Relaxed structures: CaNi2O4

The crystal structure of CaNi2O4 was changed from I41/a to R3m or Cmcm. The composition was held, and the atoms and the lattice relaxed within each structure's symmetry.

CaNi2O4 (I41/a), spin-polarized, relaxed in PBE (VASP):
{"group": "I4_1/a", "origin": 2, "cell": {"a": 6.145, "c": 8.657}, "sites": [["Ca", "4a", 0, 0.25, 0.125], ["Ni", "8d", 0, 0, 0.5], ["O", "16f", 0.0481, 0.0271, 0.7171]]}

CaNi2O4 (Cmcm), spin-polarized, relaxed in PBE (VASP):
{"group": "Cmcm", "cell": {"a": 3.066, "b": 9.681, "c": 9.58}, "sites": [["Ca", "4c", 0, 0.3947, 0.25], ["Ni", "8f", 0, 0.1397, 0.0698], ["O", "4b", 0, 0.5, 0], ["O", "4c", 0, 0.063, 0.25], ["O", "8f", 0, 0.2329, 0.6044]]}
